Relaxed structures from a DFT study of interstitial F in Si2CN4 (Aea2)

They can include metastable forms and reference structures, such as a clean host or a free molecule. Learned potentials proposed many of the starting structures, and made any amorphous part.

A periodic cell (C12FN48Si24, net moment 1 μB), relaxed in DD-RSH-CAM:
85
Lattice="10.9346 0 0 5.4673 -6.963 -7.2743 5.4673 6.963 -7.2743" pbc="T T T"
C 10.904 0.025 -14.34
C 16.403 -0.012 -14.35
N 13.87 -1.153 -11.885
N 19.284 -1.193 -11.906
C 13.643 0.013 -11.922
C 19.125 -0.016 -11.917
N 13.417 1.186 -11.918
N 18.974 1.169 -11.886
Si 7.634 -4.113 -9.708
Si 13.109 -4.124 -9.698
Si 10.37 -2.804 -9.699
Si 15.844 -2.797 -9.678
Si 11.436 2.831 -9.691
Si 16.916 2.813 -9.658
Si 8.712 4.169 -9.687
Si 14.174 4.154 -9.69
N 10.75 -1.168 -9.501
C 10.921 0.012 -9.509
N 11.095 1.191 -9.478
N 16.18 -1.162 -9.394
C 16.375 0.011 -9.43
N 16.567 1.187 -9.421
N 11.601 -3.753 -8.936
N 17.072 -3.747 -8.928
N 8.86 -3.156 -8.935
N 14.335 -3.191 -8.923
N 7.479 3.238 -8.928
N 12.943 3.218 -8.939
N 10.209 3.773 -8.935
N 15.681 3.781 -8.937
Si 11.447 -4.162 -7.278
Si 5.971 -4.124 -7.265
Si 8.705 -2.783 -7.262
Si 14.161 -2.813 -7.259
Si 13.121 2.826 -7.271
Si 7.651 2.851 -7.26
Si 10.394 4.136 -7.262
Si 15.846 4.167 -7.263
N 11.098 -5.793 -7.052
C 8.196 0.03 -7.06
C 13.64 0 -7.076
N 7.921 1.184 -7.121
N 13.493 1.18 -7.097
N 10.776 5.773 -7.058
N 16.164 5.815 -7.072
N 5.643 -5.764 -7.024
N 13.777 -1.185 -7.004
N 8.464 -1.135 -6.967
N 12.943 -3.777 -6.505
N 7.469 -3.722 -6.507
N 10.209 -3.226 -6.509
N 15.671 -3.185 -6.506
N 6.147 3.238 -6.502
N 11.633 3.192 -6.519
N 8.865 3.825 -6.521
N 14.349 3.763 -6.512
F 10.022 1.756 -5.338
Si 11.312 2.695 -4.876
Si 13.139 -4.172 -4.843
Si 7.62 -4.141 -4.85
Si 10.374 -2.971 -4.841
Si 4.903 -2.795 -4.842
Si 5.965 2.842 -4.839
Si 14.127 4.116 -4.841
Si 8.724 4.158 -4.833
C 5.443 0.019 -4.654
N 5.245 -1.157 -4.622
N 5.641 1.193 -4.644
N 10.85 -1.316 -4.512
C 11.278 -0.224 -4.397
N 11.657 0.922 -4.269
N 11.622 -3.826 -4.071
N 6.133 -3.739 -4.083
N 3.397 -3.183 -4.082
N 8.874 -3.223 -4.082
N 7.465 3.241 -4.083
N 12.887 3.185 -4.103
N 4.712 3.752 -4.082
N 10.224 3.796 -4.054
N 8.381 -1.16 -2.254
C 8.181 0.017 -2.252
N 2.907 -1.146 -2.21
C 2.743 0.035 -2.201
N 2.56 1.213 -2.169
N 7.989 1.192 -2.217

A periodic cell (C12FN48Si24, charge -1), relaxed in HSE06:
85
Lattice="10.9346 0 0 5.4673 -6.963 -7.2743 5.4673 6.963 -7.2743" pbc="T T T"
C 10.94 0.007 -14.349
C 16.359 -0.032 -14.346
F 18.046 -1.738 -12.608
N 13.817 -1.203 -11.898
C 13.657 -0.016 -11.913
N 13.505 1.174 -11.881
N 18.955 1.236 -11.805
C 19.48 0.157 -11.739
N 9.093 -0.912 -11.627
Si 13.103 -4.158 -9.701
Si 7.656 -4.145 -9.697
Si 10.376 -2.852 -9.72
Si 15.841 -2.836 -9.699
Si 11.44 2.759 -9.697
Si 16.9 2.813 -9.707
Si 8.706 4.138 -9.694
Si 14.162 4.129 -9.695
N 16.212 -1.2 -9.458
C 16.378 -0.013 -9.497
N 11.105 1.117 -9.473
N 16.539 1.175 -9.481
C 10.98 -0.077 -9.427
N 10.874 -1.267 -9.314
N 10.203 3.706 -8.953
N 15.674 3.76 -8.952
N 11.581 -3.863 -8.949
N 17.061 -3.793 -8.938
N 8.866 -3.181 -8.93
N 14.317 -3.174 -8.944
N 7.472 3.184 -8.947
N 12.946 3.163 -8.947
Si 11.44 -4.187 -7.265
Si 5.961 -4.145 -7.264
Si 8.712 -2.831 -7.265
Si 14.165 -2.797 -7.269
Si 7.623 2.806 -7.271
Si 13.142 2.858 -7.252
Si 10.374 4.099 -7.284
Si 15.845 4.155 -7.277
N 10.638 5.767 -7.175
N 7.976 1.165 -7.061
N 5.387 5.779 -7.147
N 5.567 -5.762 -6.966
N 8.355 -1.201 -6.982
N 13.805 -1.163 -7.006
C 8.167 -0.018 -7.046
C 13.69 0.034 -7.036
N 13.584 1.228 -7.018
N 11.119 -5.819 -6.949
N 7.479 -3.788 -6.517
N 12.95 -3.771 -6.521
N 10.218 -3.214 -6.516
N 15.683 -3.161 -6.52
N 11.583 3.113 -6.543
N 6.118 3.179 -6.521
N 8.861 3.741 -6.519
N 14.337 3.874 -6.532
Si 10.372 -2.811 -4.85
Si 14.013 4.44 -4.872
Si 7.643 -4.163 -4.847
Si 13.117 -4.122 -4.843
Si 4.922 -2.814 -4.839
Si 5.905 2.843 -4.838
Si 11.478 2.843 -4.835
Si 8.691 4.114 -4.848
N 5.34 -1.204 -4.569
N 10.716 -1.173 -4.624
C 5.474 -0.01 -4.622
C 10.933 0.01 -4.62
N 5.625 1.175 -4.627
N 11.152 1.186 -4.568
N 6.123 -3.819 -4.098
N 11.6 -3.759 -4.098
N 8.858 -3.188 -4.099
N 3.397 -3.143 -4.102
N 7.451 3.183 -4.095
N 12.975 3.211 -4.064
N 10.196 3.743 -4.091
N 4.684 3.762 -4.1
N 2.899 -1.191 -2.165
N 8.325 -1.201 -2.171
C 2.717 -0.005 -2.169
C 8.199 -0.01 -2.212
N 8.082 1.184 -2.207
N 2.534 1.179 -2.122

A periodic cell (C12FN48Si24, charge -1), relaxed in DD-RSH-CAM:
85
Lattice="10.9346 0 0 5.4673 -6.963 -7.2743 5.4673 6.963 -7.2743" pbc="T T T"
C 10.933 0.005 -14.364
C 16.366 -0.031 -14.357
F 18.07 -1.787 -12.631
N 13.843 -1.19 -11.914
C 13.652 -0.015 -11.926
N 13.465 1.164 -11.901
C 19.463 0.151 -11.761
N 18.958 1.233 -11.824
N 9.062 -0.916 -11.653
Si 13.103 -4.157 -9.692
Si 7.659 -4.147 -9.686
Si 10.375 -2.841 -9.71
Si 15.846 -2.836 -9.689
Si 11.441 2.775 -9.683
Si 16.907 2.81 -9.692
Si 8.71 4.142 -9.68
Si 14.17 4.128 -9.685
N 16.183 -1.189 -9.48
C 16.379 -0.013 -9.512
N 11.118 1.129 -9.491
N 16.57 1.163 -9.497
C 10.963 -0.056 -9.447
N 10.823 -1.234 -9.344
N 11.596 -3.819 -8.929
N 17.077 -3.767 -8.917
N 8.879 -3.204 -8.912
N 14.335 -3.206 -8.927
N 7.472 3.199 -8.928
N 12.942 3.186 -8.93
N 10.201 3.71 -8.932
N 15.673 3.741 -8.933
Si 11.443 -4.18 -7.256
Si 5.968 -4.144 -7.253
Si 8.716 -2.829 -7.255
Si 14.171 -2.807 -7.261
Si 7.629 2.807 -7.258
Si 10.38 4.103 -7.266
Si 15.846 4.149 -7.264
Si 13.138 2.845 -7.246
N 10.637 5.773 -7.152
C 8.17 -0.015 -7.063
C 13.685 0.021 -7.063
N 7.956 1.157 -7.071
N 16.267 5.789 -7.149
N 5.607 -5.774 -7.002
N 11.136 -5.824 -6.998
N 8.38 -1.188 -7.015
N 13.837 -1.165 -7.039
N 13.539 1.202 -7.047
N 7.475 -3.764 -6.497
N 12.944 -3.756 -6.503
N 10.212 -3.23 -6.495
N 15.677 -3.188 -6.499
N 11.589 3.121 -6.526
N 6.134 3.203 -6.501
N 8.873 3.727 -6.501
N 14.35 3.829 -6.516
Si 14.006 4.425 -4.875
Si 7.645 -4.16 -4.835
Si 13.124 -4.122 -4.83
Si 4.924 -2.808 -4.829
Si 10.379 -2.817 -4.836
Si 11.476 2.831 -4.824
Si 5.908 2.85 -4.826
Si 8.696 4.119 -4.838
N 5.299 -1.182 -4.604
N 10.695 -1.17 -4.634
C 5.464 0.002 -4.643
C 10.927 0.002 -4.632
N 5.642 1.176 -4.643
N 11.158 1.169 -4.588
N 6.14 -3.782 -4.076
N 11.615 -3.745 -4.077
N 3.41 -3.159 -4.081
N 8.875 -3.215 -4.079
N 7.448 3.205 -4.078
N 10.193 3.727 -4.074
N 4.683 3.758 -4.083
N 12.964 3.214 -4.046
N 2.913 -1.181 -2.176
N 8.359 -1.191 -2.199
C 2.714 -0.005 -2.18
C 8.191 -0.011 -2.229
N 8.028 1.169 -2.223
N 2.511 1.168 -2.14

A periodic cell (C12FN48Si24, atomic moments summing to 0.7 μB), relaxed in r2SCAN:
85
Lattice="10.9346 0 0 5.4673 -6.963 -7.2743 5.4673 6.963 -7.2743" pbc="T T T"
C 10.945 0.043 -14.291
C 16.349 0.116 -14.345
C 19.153 0.007 -11.953
N 13.847 -1.153 -11.851
N 19.252 -1.194 -11.898
C 13.665 0.038 -11.897
N 13.485 1.229 -11.876
N 19.052 1.208 -11.95
Si 7.705 -4.113 -9.718
Si 13.134 -4.119 -9.726
Si 10.408 -2.754 -9.737
Si 15.893 -2.811 -9.714
Si 16.941 2.825 -9.705
Si 11.453 2.87 -9.732
Si 8.73 4.207 -9.743
Si 14.184 4.171 -9.727
N 16.28 -1.184 -9.451
N 10.806 -1.132 -9.509
C 10.91 0.067 -9.509
N 11.007 1.268 -9.454
C 16.428 0.012 -9.446
N 16.576 1.209 -9.379
N 17.114 -3.783 -8.973
N 11.626 -3.715 -8.979
N 14.372 -3.17 -8.979
N 8.885 -3.072 -8.983
N 7.523 3.229 -8.983
N 12.989 3.168 -8.999
N 15.719 3.831 -8.994
N 10.253 3.874 -8.997
Si 6.014 -4.125 -7.293
Si 11.474 -4.058 -7.305
Si 14.216 -2.769 -7.311
Si 8.731 -2.744 -7.297
Si 7.691 2.879 -7.304
Si 13.133 2.866 -7.316
Si 15.884 4.192 -7.311
Si 10.394 4.257 -7.329
N 13.865 -1.134 -7.09
C 13.63 0.048 -7.068
N 10.669 5.897 -7.088
N 11.078 -5.662 -6.986
N 8.337 -1.134 -6.983
C 8.214 0.065 -7.043
N 13.398 1.23 -6.998
N 8.08 1.261 -7.041
N 5.29 5.815 -7.016
N 5.665 -5.733 -6.922
N 7.53 -3.741 -6.556
N 12.99 -3.722 -6.554
N 10.257 -3.09 -6.552
N 15.729 -3.133 -6.562
N 6.173 3.23 -6.561
N 11.66 3.373 -6.58
N 14.381 3.793 -6.564
N 8.901 3.853 -6.552
F 11.036 1.428 -4.975
Si 7.658 -4.111 -4.883
Si 13.162 -4.137 -4.894
Si 10.411 -2.87 -4.865
Si 4.933 -2.773 -4.885
Si 6.01 2.859 -4.888
Si 11.479 2.954 -4.934
Si 8.739 4.188 -4.87
Si 14.207 4.154 -4.89
C 5.461 0.043 -4.657
N 5.283 -1.148 -4.606
N 5.636 1.235 -4.648
N 11.012 -1.29 -4.516
N 11.626 -3.855 -4.131
N 6.151 -3.736 -4.134
N 8.887 -3.153 -4.131
N 3.416 -3.145 -4.137
N 7.525 3.208 -4.13
N 12.987 3.176 -4.135
N 4.787 3.821 -4.133
N 10.258 3.833 -4.12
C 10.963 -0.564 -3.509
N 10.953 0.189 -2.571
N 8.236 -1.194 -2.19
N 2.874 -1.132 -2.22
C 8.11 0.007 -2.208
C 2.825 0.073 -2.212
N 7.953 1.201 -2.175
N 2.792 1.279 -2.147
